Relaxed structures: SnHfSi2O8

The Si and Hf atoms of SnHfSi2O8 were arranged in different patterns on the sites that they share. All patterns used one cell of 24 atoms with 6 of these sites, and the atoms and the lattice relaxed.

SnHfSi2O8 (Cm), unstable to distortion according to a learned potential, relaxed in r2SCAN (VASP):
{"group": "Cm", "cell": {"a": 9.036, "b": 5.957, "c": 9.853, "beta": 114.02}, "sites": [["Hf", "2a", 0.0011, 0.5, 0.0359], ["Hf", "2a", 0.2406, 0, 0.4856], ["O", "2a", 0.0081, 0, 0.3401], ["O", "2a", 0.0429, 0.5, 0.3379], ["O", "2a", 0.241, 0.5, 0.1604], ["O", "2a", 0.2702, 0.5, 0.8671], ["O", "2a", 0.277, 0, 0.17], ["O", "2a", 0.2775, 0, 0.8439], ["O", "2a", 0.4652, 0.5, 0.6247], ["O", "2a", 0.4661, 0, 0.6606], ["O", "4b", 0.0391, 0.217, 0.9185], ["O", "4b", 0.2028, 0.285, 0.5819], ["O", "4b", 0.3074, 0.2686, 0.3898], ["O", "4b", 0.4518, 0.2925, 0.111], ["Si", "2a", 0.2474, 0.5, 0.4818], ["Si", "2a", 0.4682, 0.5, 0.9908], ["Si", "4b", 0.3789, 0.2602, 0.2509], ["Sn", "4b", 0.1174, 0.247, 0.7487]]}

SnHfSi2O8 (Cm), unstable to distortion according to a learned potential, relaxed in PBEsol (VASP):
{"group": "Cm", "cell": {"a": 8.992, "b": 5.971, "c": 9.886, "beta": 114.23}, "sites": [["Hf", "2a", 0.2389, 0, 0.4883], ["Hf", "2a", 0.4995, 0, 0.0362], ["O", "2a", 0.007, 0, 0.3403], ["O", "2a", 0.0367, 0.5, 0.3341], ["O", "2a", 0.2402, 0.5, 0.1605], ["O", "2a", 0.268, 0, 0.1648], ["O", "2a", 0.2751, 0.5, 0.8676], ["O", "2a", 0.2802, 0, 0.842], ["O", "2a", 0.466, 0, 0.6619], ["O", "2a", 0.4673, 0.5, 0.6236], ["O", "4b", 0.0429, 0.2198, 0.9206], ["O", "4b", 0.2015, 0.2866, 0.5804], ["O", "4b", 0.3048, 0.267, 0.3891], ["O", "4b", 0.4525, 0.2918, 0.1118], ["Si", "2a", 0.2473, 0.5, 0.4806], ["Si", "2a", 0.4774, 0.5, 0.9957], ["Si", "4b", 0.3773, 0.2595, 0.2503], ["Sn", "4b", 0.1193, 0.2481, 0.7502]]}
